Relaxed structures: MgZn2O3

A uniaxial stress strained MgZn2O3 along [11-20]. Positive strain is tensile. The atoms and the rest of the lattice relaxed, so that the only stress is the imposed one.

MgZn2O3 (P3m1), relaxed in r2SCAN+D3(BJ):
{"group": "P3m1", "cell": {"a": 3.24, "c": 15.423}, "sites": [["Mg", "1b", "1/3", "2/3", 0.0023], ["Mg", "1c", "2/3", "1/3", 0.1682], ["O", "1b", "1/3", "2/3", 0.2042], ["O", "1b", "1/3", "2/3", 0.5387], ["O", "1b", "1/3", "2/3", 0.8744], ["O", "1c", "2/3", "1/3", 0.0406], ["O", "1c", "2/3", "1/3", 0.3713], ["O", "1c", "2/3", "1/3", 0.7061], ["Zn", "1b", "1/3", "2/3", 0.3322], ["Zn", "1b", "1/3", "2/3", 0.6672], ["Zn", "1c", "2/3", "1/3", 0.4998], ["Zn", "1c", "2/3", "1/3", 0.8343]]}

MgZn2O3 (P3m1), -1.2% uniaxial strain along [11-20], relaxed in r2SCAN:
{"group": "Cm", "cell": {"a": 5.658, "b": 3.212, "c": 15.547, "beta": 90.0}, "sites": [["Mg", "2a", 0.1659, 0.5, 0.9981], ["Mg", "2a", 0.3344, 0, 0.832], ["O", "2a", 0.1648, 0.5, 0.1254], ["O", "2a", 0.1648, 0.5, 0.4609], ["O", "2a", 0.1652, 0.5, 0.7952], ["O", "2a", 0.335, 0, 0.959], ["O", "2a", 0.3351, 0, 0.2937], ["O", "2a", 0.3351, 0, 0.6281], ["Zn", "2a", 0.1656, 0.5, 0.3333], ["Zn", "2a", 0.1656, 0.5, 0.668], ["Zn", "2a", 0.3343, 0, 0.1663], ["Zn", "2a", 0.3343, 0, 0.5006]]}

MgZn2O3 (P3m1), -1.2% uniaxial strain along [11-20], relaxed in PBEsol:
{"group": "Cm", "cell": {"a": 5.658, "b": 3.211, "c": 15.555, "beta": 90.0}, "sites": [["Mg", "2a", 0.1659, 0.5, 0.9984], ["Mg", "2a", 0.3345, 0, 0.8316], ["O", "2a", 0.1647, 0.5, 0.126], ["O", "2a", 0.1647, 0.5, 0.4609], ["O", "2a", 0.1652, 0.5, 0.7946], ["O", "2a", 0.335, 0, 0.9589], ["O", "2a", 0.3351, 0, 0.2939], ["O", "2a", 0.3352, 0, 0.6279], ["Zn", "2a", 0.1656, 0.5, 0.3335], ["Zn", "2a", 0.1656, 0.5, 0.6677], ["Zn", "2a", 0.3342, 0, 0.1667], ["Zn", "2a", 0.3343, 0, 0.5005]]}

MgZn2O3 (P3m1), -1.2% uniaxial strain along [11-20], relaxed in r2SCAN+D3(BJ):
{"group": "Cm", "cell": {"a": 5.64, "b": 3.202, "c": 15.481, "beta": 90.0}, "sites": [["Mg", "2a", 0.1659, 0.5, 0.998], ["Mg", "2a", 0.3345, 0, 0.8321], ["O", "2a", 0.1648, 0.5, 0.1253], ["O", "2a", 0.1648, 0.5, 0.4609], ["O", "2a", 0.1652, 0.5, 0.7955], ["O", "2a", 0.335, 0, 0.9591], ["O", "2a", 0.3351, 0, 0.2936], ["O", "2a", 0.3351, 0, 0.6283], ["Zn", "2a", 0.1655, 0.5, 0.3332], ["Zn", "2a", 0.1655, 0.5, 0.6681], ["Zn", "2a", 0.3343, 0, 0.166], ["Zn", "2a", 0.3343, 0, 0.5006]]}

MgZn2O3 (P3m1), +1.2% uniaxial strain along [11-20], relaxed in r2SCAN:
{"group": "Cm", "cell": {"a": 5.601, "b": 3.29, "c": 15.43, "beta": 90.0}, "sites": [["Mg", "2a", 0.1678, 0.5, 0.8314], ["Mg", "2a", 0.3325, 0, 0.9976], ["O", "2a", 0.1683, 0.5, 0.9595], ["O", "2a", 0.1685, 0.5, 0.2944], ["O", "2a", 0.1685, 0.5, 0.6288], ["O", "2a", 0.3314, 0, 0.1261], ["O", "2a", 0.3314, 0, 0.4616], ["O", "2a", 0.3318, 0, 0.7957], ["Zn", "2a", 0.1676, 0.5, 0.1657], ["Zn", "2a", 0.1676, 0.5, 0.4999], ["Zn", "2a", 0.3322, 0, 0.3327], ["Zn", "2a", 0.3322, 0, 0.6673]]}

MgZn2O3 (P3m1), +1.2% uniaxial strain along [11-20], relaxed in PBEsol:
{"group": "Cm", "cell": {"a": 5.601, "b": 3.289, "c": 15.44, "beta": 90.0}, "sites": [["Mg", "2a", 0.1678, 0.5, 0.8309], ["Mg", "2a", 0.3325, 0, 0.9978], ["O", "2a", 0.1684, 0.5, 0.9594], ["O", "2a", 0.1685, 0.5, 0.2946], ["O", "2a", 0.1686, 0.5, 0.6286], ["O", "2a", 0.3313, 0, 0.1266], ["O", "2a", 0.3313, 0, 0.4616], ["O", "2a", 0.3318, 0, 0.7952], ["Zn", "2a", 0.1675, 0.5, 0.1661], ["Zn", "2a", 0.1676, 0.5, 0.4999], ["Zn", "2a", 0.3323, 0, 0.3329], ["Zn", "2a", 0.3323, 0, 0.6671]]}

MgZn2O3 (P3m1), +1.2% uniaxial strain along [11-20], relaxed in r2SCAN+D3(BJ):
{"group": "Cm", "cell": {"a": 5.583, "b": 3.28, "c": 15.361, "beta": 90.0}, "sites": [["Mg", "2a", 0.1678, 0.5, 0.8314], ["Mg", "2a", 0.3325, 0, 0.9974], ["O", "2a", 0.1684, 0.5, 0.9596], ["O", "2a", 0.1685, 0.5, 0.2943], ["O", "2a", 0.1685, 0.5, 0.629], ["O", "2a", 0.3313, 0, 0.126], ["O", "2a", 0.3314, 0, 0.4616], ["O", "2a", 0.3318, 0, 0.796], ["Zn", "2a", 0.1676, 0.5, 0.1654], ["Zn", "2a", 0.1677, 0.5, 0.4999], ["Zn", "2a", 0.3322, 0, 0.3325], ["Zn", "2a", 0.3322, 0, 0.6674]]}

MgZn2O3 (P3m1), +2.4% uniaxial strain along [11-20], relaxed in r2SCAN:
{"group": "Cm", "cell": {"a": 5.572, "b": 3.329, "c": 15.367, "beta": 90.0}, "sites": [["Mg", "2a", 0.169, 0.5, 0.831], ["Mg", "2a", 0.3316, 0, 0.9973], ["O", "2a", 0.1701, 0.5, 0.9598], ["O", "2a", 0.1704, 0.5, 0.2947], ["O", "2a", 0.1704, 0.5, 0.6292], ["O", "2a", 0.3294, 0, 0.4619], ["O", "2a", 0.3294, 0, 0.1264], ["O", "2a", 0.3303, 0, 0.796], ["Zn", "2a", 0.1685, 0.5, 0.1653], ["Zn", "2a", 0.1686, 0.5, 0.4996], ["Zn", "2a", 0.3312, 0, 0.6669], ["Zn", "2a", 0.3312, 0, 0.3324]]}

MgZn2O3 (P3m1), +2.4% uniaxial strain along [11-20], relaxed in PBEsol:
{"group": "Cm", "cell": {"a": 5.571, "b": 3.328, "c": 15.377, "beta": 90.01}, "sites": [["Mg", "2a", 0.169, 0.5, 0.8306], ["Mg", "2a", 0.3317, 0, 0.9975], ["O", "2a", 0.1702, 0.5, 0.9596], ["O", "2a", 0.1705, 0.5, 0.2949], ["O", "2a", 0.1706, 0.5, 0.6289], ["O", "2a", 0.3292, 0, 0.127], ["O", "2a", 0.3292, 0, 0.4619], ["O", "2a", 0.3302, 0, 0.7955], ["Zn", "2a", 0.1683, 0.5, 0.1657], ["Zn", "2a", 0.1684, 0.5, 0.4996], ["Zn", "2a", 0.3313, 0, 0.3326], ["Zn", "2a", 0.3313, 0, 0.6667]]}

MgZn2O3 (P3m1), +2.4% uniaxial strain along [11-20], relaxed in r2SCAN+D3(BJ):
{"group": "Cm", "cell": {"a": 5.554, "b": 3.318, "c": 15.296, "beta": 90.0}, "sites": [["Mg", "2a", 0.169, 0.5, 0.8311], ["Mg", "2a", 0.3316, 0, 0.9971], ["O", "2a", 0.1702, 0.5, 0.9599], ["O", "2a", 0.1704, 0.5, 0.2946], ["O", "2a", 0.1705, 0.5, 0.6294], ["O", "2a", 0.3293, 0, 0.1263], ["O", "2a", 0.3293, 0, 0.462], ["O", "2a", 0.3303, 0, 0.7964], ["Zn", "2a", 0.1686, 0.5, 0.165], ["Zn", "2a", 0.1686, 0.5, 0.4996], ["Zn", "2a", 0.3311, 0, 0.667], ["Zn", "2a", 0.3311, 0, 0.3322]]}

MgZn2O3 (P3m1), +2.4% uniaxial strain along [11-20], other dimensions held, relaxed in r2SCAN:
{"group": "Cm", "cell": {"a": 5.63, "b": 3.329, "c": 15.49, "beta": 90.0}, "sites": [["Mg", "2a", 0.1682, 0.5, 0.1689], ["Mg", "2a", 0.3322, 0, 0.0025], ["O", "2a", 0.1689, 0.5, 0.0404], ["O", "2a", 0.1692, 0.5, 0.7053], ["O", "2a", 0.1692, 0.5, 0.3711], ["O", "2a", 0.3307, 0, 0.5382], ["O", "2a", 0.3307, 0, 0.8736], ["O", "2a", 0.3313, 0, 0.2044], ["Zn", "2a", 0.1679, 0.5, 0.8343], ["Zn", "2a", 0.1679, 0.5, 0.5003], ["Zn", "2a", 0.3319, 0, 0.3331], ["Zn", "2a", 0.3319, 0, 0.6674]]}

MgZn2O3 (P3m1), +2.4% uniaxial strain along [11-20], other dimensions held, relaxed in PBEsol:
{"group": "Cm", "cell": {"a": 5.63, "b": 3.328, "c": 15.499, "beta": 90.0}, "sites": [["Mg", "2a", 0.1682, 0.5, 0.1694], ["Mg", "2a", 0.3322, 0, 0.0023], ["O", "2a", 0.169, 0.5, 0.0405], ["O", "2a", 0.1692, 0.5, 0.7051], ["O", "2a", 0.1693, 0.5, 0.3713], ["O", "2a", 0.3306, 0, 0.873], ["O", "2a", 0.3306, 0, 0.5382], ["O", "2a", 0.3312, 0, 0.2049], ["Zn", "2a", 0.1678, 0.5, 0.8339], ["Zn", "2a", 0.1678, 0.5, 0.5003], ["Zn", "2a", 0.332, 0, 0.6672], ["Zn", "2a", 0.332, 0, 0.3333]]}

MgZn2O3 (P3m1), +2.4% uniaxial strain along [11-20], other dimensions held, relaxed in r2SCAN+D3(BJ):
{"group": "Cm", "cell": {"a": 5.613, "b": 3.318, "c": 15.423, "beta": 90.0}, "sites": [["Mg", "2a", 0.1682, 0.5, 0.1689], ["Mg", "2a", 0.3322, 0, 0.0026], ["O", "2a", 0.169, 0.5, 0.0403], ["O", "2a", 0.1692, 0.5, 0.7054], ["O", "2a", 0.1692, 0.5, 0.3709], ["O", "2a", 0.3307, 0, 0.5382], ["O", "2a", 0.3307, 0, 0.8736], ["O", "2a", 0.3313, 0, 0.2041], ["Zn", "2a", 0.1679, 0.5, 0.8346], ["Zn", "2a", 0.168, 0.5, 0.5003], ["Zn", "2a", 0.3319, 0, 0.333], ["Zn", "2a", 0.3319, 0, 0.6676]]}
